Computed properties of YHf2TaO8 (I-4m2)

This crystal was modelled from YGe2TaO8 (I-4m2) by replacing Ge by Hf.

The geometry is from r2SCAN (our DFT code, 500 eV cutoff) under symmetry constraints. Single-point runs followed with the hybrid HSE06 (VASP). Values from PBEsol (our DFT code) follow a separate relaxation.

Computing times, on virtual CPUs of a shared AMD EPYC server
Method | k-points | One run
r2SCAN (our DFT code) | 5×5×5 | 46 s on 1 CPU
PBEsol (our DFT code) | 5×5×5 | 32 s on 1 CPU
r2SCAN+D3(BJ) (our DFT code) | 5×5×5 | 33 s on 1 CPU
DD-RSH-CAM (VASP) | 3×3×3 | not given
HSE06 (VASP) | 3×3×3 | not given
HSE06+BSE (VASP) | 5×5×5 | not given
One run is the wall time to compute the 12-atom cell from scratch, at fixed geometry with those k-points, plus any analysis of its bands, orbitals and charges, which differs between methods. One run of DD-RSH-CAM (VASP) leaves out the run for its permittivity. Semilocal runs correct the energies, forces and stresses of HSE06 (VASP) for a coarse k-mesh, and a single run's time leaves them out. The time of a method with +BSE in its name includes its semilocal bands and screening, but not the run whose gap it borrows.

A machine-learned potential finds that this structure, once disturbed, distorts and gains at least 261 meV per atom. The HSE06 k-mesh is coarse, which can put its gap about 0.05 eV off.

data_YHf2TaO8
_symmetry_space_group_name_H-M 'I-4m2'
_symmetry_Int_Tables_number 119
_cell_length_a 6.953
_cell_length_b 6.953
_cell_length_c 6.708
_cell_angle_alpha 90
_cell_angle_beta 90
_cell_angle_gamma 90
loop_
_atom_site_label
_atom_site_fract_x
_atom_site_fract_y
_atom_site_fract_z
O1 0 0.2159 0.3185
O2 0.3155 0 0.0345
Hf1 0 0 0.5
Hf2 0.5 0 0.25
Y1 0 0 0
Ta1 0 0.5 0.25

Y has 8 O at 2.21 to 2.61 Å; Hf has 4 O at 1.93 Å; Ta has 8 O at 2.03 to 2.30 Å.

Property | Method and value
Band gap (eV) | r2SCAN gives 3.66, HSE06 gives 4.72, PBEsol gives 3.19
Formation energy (eV/atom) | r2SCAN gives −3.271, PBEsol gives −3.062
Volume per atom (Å³) | r2SCAN gives 13.51, PBEsol gives 13.40
Harmonic-mean hole mass (m_e) | r2SCAN gives 2.44, HSE06 gives 1.51, PBEsol gives 2.31
Mean electronic permittivity | r2SCAN gives 4.46, PBEsol gives 4.87
Highest TO phonon at Γ (cm⁻¹) | r2SCAN gives 903, PBEsol gives 893

In r2SCAN the gap is nearly direct; the valence edge is mainly O p; the conduction edge is mainly Ta d and Hf d. Excitons were added by the Bethe-Salpeter equation (HSE06+BSE, in VASP), on PBEsol bands moved rigidly to the gap of HSE06. In tests, such excitons' binding energies lay up to 35% above those of published calculations. The ions are held still. In a polar crystal their screening weakens the real binding, at times severalfold if it is well under 1 eV. The equation's k-mesh and limited bands can put its refractive index 5% off, or 10% near the absorption edge. HSE06's gap is often 1 to 3 eV too narrow in a wide-gap crystal, and about 1 eV in a thin film, which puts the excitons too low by as much, and an index up to 15% too high. In HSE06+BSE, the lowest direct exciton's binding energy is 0.52 eV, the lowest bright exciton's energy is 4.21 eV and the mean refractive index at 589 nm is 2.23. The binding energy counts from the smallest direct gap, and that exciton is bright.

At 0 K, r2SCAN finds it unstable, with imaginary vibration at the zone centre (down to 96i cm⁻¹).